In5NSb4 (R3m)

In5NSb4 was built from In5PSb4 (R3m; itself made from InSb by substitution) by replacing P by N.

PBE: plane-wave DFT (Quantum ESPRESSO), gave the structure
PET-OMat-S: machine-learned potential, relaxed for itself
LDA: plane-wave DFT (VASP), relaxed for itself

Computing times, on virtual CPUs of a shared server
Method | k-points | One run
PBE (Quantum ESPRESSO) | 7×7×7 | 7.9 min on 16 CPUs
LDA (VASP) | 7×7×7 | not given
TPSS (VASP) | 7×7×7 | not given
PET-OMat-S | n/a | under 1 s on 1 CPU
One run is the wall time to compute the 10-atom cell from scratch, at fixed geometry with those k-points, plus any analysis of its bands, orbitals and charges, which differs between methods.

A machine-learned potential finds that this structure, once disturbed, distorts and gains at least 61 meV per atom. The density of states is a broadened average over interpolated bands, and can be 20% or more from the value at the Fermi level itself.

Property | PBE | PET-OMat-S | LDA
Formation energy (eV/atom) | 0.134 | 0.125 | n/a
Volume per atom (Å³) | 32.32 | 32.39 | 29.73
Density of states at E_F (states/eV per atom) | 0.19 | n/a | 0.18

It has no band gap in PBE.

At 0 K, PET-OMat-S finds a vibration that is very soft or unstable. In PBE it is unstable against its elements.

The crystal is trigonal (R3m). Its primitive cell in fractional coordinates:
a, b, c = 4.491, 4.491, 18.687 Å; α, β, γ = 90°, 96.9°, 120°
N 0.2987 0.6493 0.948
In 0.9815 0.9907 0.9722
In 0.7916 0.3958 0.1874
In 0.6007 0.8003 0.401
In 0.41 0.205 0.615
In 0.221 0.6105 0.8315
Sb 0.0863 0.0432 0.1295
Sb 0.8948 0.4474 0.3422
Sb 0.7035 0.8517 0.5552
Sb 0.512 0.256 0.768